Relaxed structures: InPO4

The crystal structure of InPO4 was changed from I41/amd to I-4 or C2221. The composition was held, and the atoms and the lattice relaxed within each structure's symmetry.

InPO4 (I41/amd), relaxed in N12 (VASP):
{"group": "I4_1/amd", "origin": 2, "cell": {"a": 6.649, "c": 5.878}, "sites": [["In", "4b", 0, 0.25, 0.375], ["O", "16h", 0, 0.0725, 0.7091], ["P", "4a", 0, 0.25, 0.875]]}

InPO4 (I-4), relaxed in PBEsol (VASP):
{"group": "I-4", "cell": {"a": 5.22, "c": 7.673}, "sites": [["In", "2a", 0, 0, 0], ["O", "8g", 0.144, 0.2996, 0.8616], ["P", "2d", 0, 0.5, 0.75]]}

InPO4 (I-4), relaxed in N12 (VASP):
{"group": "I-4", "cell": {"a": 5.323, "c": 7.79}, "sites": [["In", "2a", 0, 0, 0], ["O", "8g", 0.1182, 0.2948, 0.8596], ["P", "2d", 0, 0.5, 0.75]]}

InPO4 (C2221), relaxed in N12 (VASP) (doubtful: it relaxed to a cell whose proportions differ from the given one's by over 8%):
{"group": "C222_1", "cell": {"a": 7.477, "b": 7.489, "c": 7.586}, "sites": [["In", "4b", 0, 0.2003, 0.75], ["O", "8c", 0.0777, 0.3374, 0.9644], ["O", "8c", 0.1923, 0.033, 0.6635], ["P", "4a", 0.1946, 0.5, 0]]}
